Relaxed structures: SiN2

In SiN2, one Si atom in 16 was replaced by B, Cl or Tl. All runs used one cell of 48 atoms, in which the atoms and the lattice relaxed.

SiN2 (Pa-3), relaxed in r2SCAN+D4:
{"group": "Pa-3", "cell": {"a": 4.43}, "sites": [["N", "8c", 0.0958, 0.0958, 0.0958], ["Si", "4b", 0, 0, 0.5]]}

B substituting for Si in SiN2 (Pa-3), 1 in 16, relaxed in r2SCAN:
{"group": "R-3", "cell": {"a": 12.512, "c": 7.673}, "sites": [["B", "3a", 0, 0, 0], ["N", "6c", 0, 0, 0.4045], ["N", "18f", 0.0002, 0.5002, 0.4043], ["N", "18f", 0.0196, 0.8868, 0.1325], ["N", "18f", 0.0198, 0.3848, 0.1343], ["N", "18f", 0.0319, 0.8137, 0.4684], ["N", "18f", 0.0515, 0.1971, 0.1972], ["Si", "9e", 0, 0.5, 0], ["Si", "18f", 0.0001, 0.7515, 0.0001], ["Si", "18f", 0.0827, 0.1656, 0.6688]]}

B substituting for Si in SiN2 (Pa-3), 1 in 16, relaxed in PBEsol:
{"group": "R-3", "cell": {"a": 12.512, "c": 7.672}, "sites": [["B", "3a", 0, 0, 0], ["N", "6c", 0, 0, 0.4054], ["N", "18f", 0.0003, 0.5002, 0.4052], ["N", "18f", 0.02, 0.8875, 0.1322], ["N", "18f", 0.0203, 0.3851, 0.1345], ["N", "18f", 0.0316, 0.8131, 0.4687], ["N", "18f", 0.0518, 0.1968, 0.1968], ["Si", "9e", 0, 0.5, 0], ["Si", "18f", 0.0001, 0.7516, 0.0002], ["Si", "18f", 0.0827, 0.1656, 0.6689]]}

B substituting for Si in SiN2 (Pa-3), 1 in 16, relaxed in r2SCAN+D4:
{"group": "R-3", "cell": {"a": 12.484, "c": 7.656}, "sites": [["B", "3a", 0, 0, 0], ["N", "6c", 0, 0, 0.4044], ["N", "18f", 0.0002, 0.5002, 0.4043], ["N", "18f", 0.0195, 0.8868, 0.1324], ["N", "18f", 0.0197, 0.3848, 0.1342], ["N", "18f", 0.0319, 0.8137, 0.4683], ["N", "18f", 0.0515, 0.1972, 0.1972], ["Si", "9e", 0, 0.5, 0], ["Si", "18f", 0.0001, 0.7515, 0.0001], ["Si", "18f", 0.0827, 0.1656, 0.6687]]}

B substituting for Si in SiN2 (Pa-3), 1 in 16, relaxed in HSE06:
{"group": "R-3", "cell": {"a": 12.458, "c": 7.639}, "sites": [["B", "3a", 0, 0, 0], ["N", "6c", 0, 0, 0.4054], ["N", "18f", 0.0003, 0.5002, 0.4053], ["N", "18f", 0.0201, 0.8874, 0.1324], ["N", "18f", 0.0203, 0.3851, 0.1345], ["N", "18f", 0.0316, 0.8131, 0.4686], ["N", "18f", 0.0518, 0.1968, 0.1968], ["Si", "9e", 0, 0.5, 0], ["Si", "18f", 0.0001, 0.7516, 0.0001], ["Si", "18f", 0.0827, 0.1656, 0.6688]]}

Cl substituting for Si in SiN2 (Pa-3), 1 in 16, spin-polarized, relaxed in r2SCAN:
{"group": "R-3", "cell": {"a": 12.686, "c": 7.725}, "sites": [["Cl", "3a", 0, 0, 0], ["N", "6c", 0, 0, 0.4032], ["N", "18f", 0, 0.5, 0.4043], ["N", "18f", 0.0216, 0.3853, 0.1345], ["N", "18f", 0.0218, 0.8725, 0.1447], ["N", "18f", 0.0329, 0.8149, 0.4697], ["N", "18f", 0.053, 0.1999, 0.1987], ["Si", "9e", 0, 0.5, 0], ["Si", "18f", 0.0001, 0.2522, 0.9997], ["Si", "18f", 0.0829, 0.167, 0.6658]]}

Cl substituting for Si in SiN2 (Pa-3), 1 in 16, spin-polarized, relaxed in PBEsol:
{"group": "R-3", "cell": {"a": 12.685, "c": 7.725}, "sites": [["Cl", "3a", 0, 0, 0], ["N", "6c", 0, 0, 0.4043], ["N", "18f", 0, 0.5, 0.4052], ["N", "18f", 0.0221, 0.3857, 0.135], ["N", "18f", 0.0224, 0.8732, 0.1446], ["N", "18f", 0.0325, 0.8142, 0.4699], ["N", "18f", 0.0531, 0.1996, 0.1984], ["Si", "9e", 0, 0.5, 0], ["Si", "18f", 0.0001, 0.2522, 0.9998], ["Si", "18f", 0.0829, 0.167, 0.6659]]}

Cl substituting for Si in SiN2 (Pa-3), 1 in 16, spin-polarized, relaxed in r2SCAN+D4:
{"group": "R-3", "cell": {"a": 12.656, "c": 7.706}, "sites": [["Cl", "3a", 0, 0, 0], ["N", "6c", 0, 0, 0.4031], ["N", "18f", 0.0001, 0.5, 0.4042], ["N", "18f", 0.0216, 0.3853, 0.1345], ["N", "18f", 0.0217, 0.8725, 0.1445], ["N", "18f", 0.0329, 0.8149, 0.4696], ["N", "18f", 0.0529, 0.1999, 0.1987], ["Si", "9e", 0, 0.5, 0], ["Si", "18f", 0.0001, 0.2522, 0.9998], ["Si", "18f", 0.0829, 0.167, 0.6659]]}

Cl substituting for Si in SiN2 (Pa-3), 1 in 16, spin-polarized, relaxed in HSE06:
{"group": "R-3", "cell": {"a": 12.625, "c": 7.684}, "sites": [["Cl", "3a", 0, 0, 0], ["N", "6c", 0, 0, 0.4043], ["N", "18f", 0.0001, 0.5, 0.4052], ["N", "18f", 0.0221, 0.3857, 0.1349], ["N", "18f", 0.0223, 0.8739, 0.1434], ["N", "18f", 0.0324, 0.8142, 0.4698], ["N", "18f", 0.0531, 0.1996, 0.1983], ["Si", "9e", 0, 0.5, 0], ["Si", "18f", 0.0001, 0.2522, 0.9999], ["Si", "18f", 0.083, 0.167, 0.666]]}

Tl substituting for Si in SiN2 (Pa-3), 1 in 16, relaxed in r2SCAN:
{"group": "R-3", "cell": {"a": 12.734, "c": 7.782}, "sites": [["N", "6c", 0, 0, 0.4039], ["N", "18f", 0.0005, 0.5002, 0.5955], ["N", "18f", 0.0208, 0.8698, 0.1506], ["N", "18f", 0.0221, 0.3852, 0.134], ["N", "18f", 0.0332, 0.8146, 0.4709], ["N", "18f", 0.0542, 0.2014, 0.201], ["Si", "9e", 0, 0.5, 0], ["Si", "18f", 0.0005, 0.2527, 0.9979], ["Si", "18f", 0.0829, 0.1682, 0.6641], ["Tl", "3a", 0, 0, 0]]}

Tl substituting for Si in SiN2 (Pa-3), 1 in 16, relaxed in PBEsol:
{"group": "R-3", "cell": {"a": 12.734, "c": 7.784}, "sites": [["N", "6c", 0, 0, 0.405], ["N", "18f", 0.0005, 0.5001, 0.5946], ["N", "18f", 0.0215, 0.8702, 0.1509], ["N", "18f", 0.0226, 0.3855, 0.1345], ["N", "18f", 0.0328, 0.8139, 0.471], ["N", "18f", 0.0544, 0.2012, 0.2009], ["Si", "9e", 0, 0.5, 0], ["Si", "18f", 0.0004, 0.2526, 0.9981], ["Si", "18f", 0.083, 0.1681, 0.6641], ["Tl", "3a", 0, 0, 0]]}

Tl substituting for Si in SiN2 (Pa-3), 1 in 16, relaxed in r2SCAN+D4:
{"group": "R-3", "cell": {"a": 12.704, "c": 7.764}, "sites": [["N", "6c", 0, 0, 0.4038], ["N", "18f", 0.0005, 0.5002, 0.5956], ["N", "18f", 0.0208, 0.8698, 0.1506], ["N", "18f", 0.022, 0.3852, 0.134], ["N", "18f", 0.0332, 0.8146, 0.4708], ["N", "18f", 0.054, 0.2014, 0.2011], ["Si", "9e", 0, 0.5, 0], ["Si", "18f", 0.0005, 0.2527, 0.9979], ["Si", "18f", 0.0829, 0.1682, 0.6641], ["Tl", "3a", 0, 0, 0]]}

Tl substituting for Si in SiN2 (Pa-3), 1 in 16, relaxed in HSE06:
{"group": "R-3", "cell": {"a": 12.678, "c": 7.748}, "sites": [["N", "6c", 0, 0, 0.405], ["N", "18f", 0.0005, 0.5002, 0.5945], ["N", "18f", 0.0215, 0.8704, 0.1507], ["N", "18f", 0.0226, 0.3855, 0.1343], ["N", "18f", 0.0328, 0.8139, 0.4711], ["N", "18f", 0.0544, 0.2012, 0.2009], ["Si", "9e", 0, 0.5, 0], ["Si", "18f", 0.0005, 0.2527, 0.998], ["Si", "18f", 0.0829, 0.1682, 0.6641], ["Tl", "3a", 0, 0, 0]]}
